Relaxed structures: PtSeTe

The amount of Bi in PtSeTe was varied, by putting it in place of one Te atom in cells of 24 and 12 atoms. In each cell the atoms and the lattice relaxed.

PtSeTe (P-3m1), relaxed in r2SCAN+D3(BJ) (VASP):
{"group": "P-3m1", "cell": {"a": 3.9, "c": 10.392}, "sites": [["Pt", "2c", 0, 0, 0.2332], ["Se", "2d", "1/3", "2/3", 0.8889], ["Te", "2d", "1/3", "2/3", 0.3652]]}

Bi substituting for Te in PtSeTe (P-3m1), 12.5% Bi, relaxed in r2SCAN+D3(BJ) (VASP):
{"group": "P3m1", "cell": {"a": 7.821, "c": 10.362}, "sites": [["Bi", "1a", 0, 0, 0.6218], ["Pt", "1c", "2/3", "1/3", 0.2339], ["Pt", "1c", "2/3", "1/3", 0.766], ["Pt", "3d", 0.1668, 0.3336, 0.2337], ["Pt", "3d", 0.168, 0.336, 0.7675], ["Se", "1a", 0, 0, 0.1115], ["Se", "1b", "1/3", "2/3", 0.9025], ["Se", "3d", 0.0018, 0.5009, 0.1118], ["Se", "3d", 0.3288, 0.1644, 0.8842], ["Te", "1b", "1/3", "2/3", 0.3655], ["Te", "3d", 0.0025, 0.5012, 0.6373], ["Te", "3d", 0.3322, 0.1661, 0.3651]]}

Bi substituting for Te in PtSeTe (P-3m1), 12.5% Bi, relaxed in rev-vdW-DF2 (VASP):
{"group": "P3m1", "cell": {"a": 7.892, "c": 10.239}, "sites": [["Bi", "1a", 0, 0, 0.6204], ["Pt", "1c", "2/3", "1/3", 0.233], ["Pt", "1c", "2/3", "1/3", 0.7664], ["Pt", "3d", 0.1669, 0.3337, 0.2333], ["Pt", "3d", 0.1681, 0.3361, 0.768], ["Se", "1a", 0, 0, 0.1089], ["Se", "1b", "1/3", "2/3", 0.9044], ["Se", "3d", 0.0022, 0.5011, 0.1092], ["Se", "3d", 0.3291, 0.1646, 0.8872], ["Te", "1b", "1/3", "2/3", 0.3682], ["Te", "3d", 0.0024, 0.5012, 0.6348], ["Te", "3d", 0.3325, 0.1663, 0.3671]]}

Bi substituting for Te in PtSeTe (P-3m1), 25% Bi, relaxed in r2SCAN+D3(BJ) (VASP):
12
Lattice="3.9099 0 0 -1.9549 3.3861 0 0 0 20.6829" pbc="T T T"
Se 1.955 1.129 1.156
Pt 0 0 2.412
Te 0 2.257 3.793
Bi 1.955 1.129 6.482
Pt 0 0 7.994
Se 0 2.257 9.202
Se 1.955 1.129 11.495
Pt 0 0 12.769
Te 0 2.257 14.123
Te 1.955 1.129 16.894
Pt 0 0 18.257
Se 0 2.257 19.522

Bi substituting for Te in PtSeTe (P-3m1), 25% Bi, relaxed in rev-vdW-DF2 (VASP):
12
Lattice="3.9424 0 0 -1.9712 3.4143 0 0 0 20.5363" pbc="T T T"
Se 1.971 1.138 1.086
Pt 0 0 2.35
Te 0 2.276 3.744
Bi 1.971 1.138 6.435
Pt 0 0 7.965
Se 0 2.276 9.187
Se 1.971 1.138 11.419
Pt 0 0 12.703
Te 0 2.276 14.069
Te 1.971 1.138 16.746
Pt 0 0 18.121
Se 0 2.276 19.394
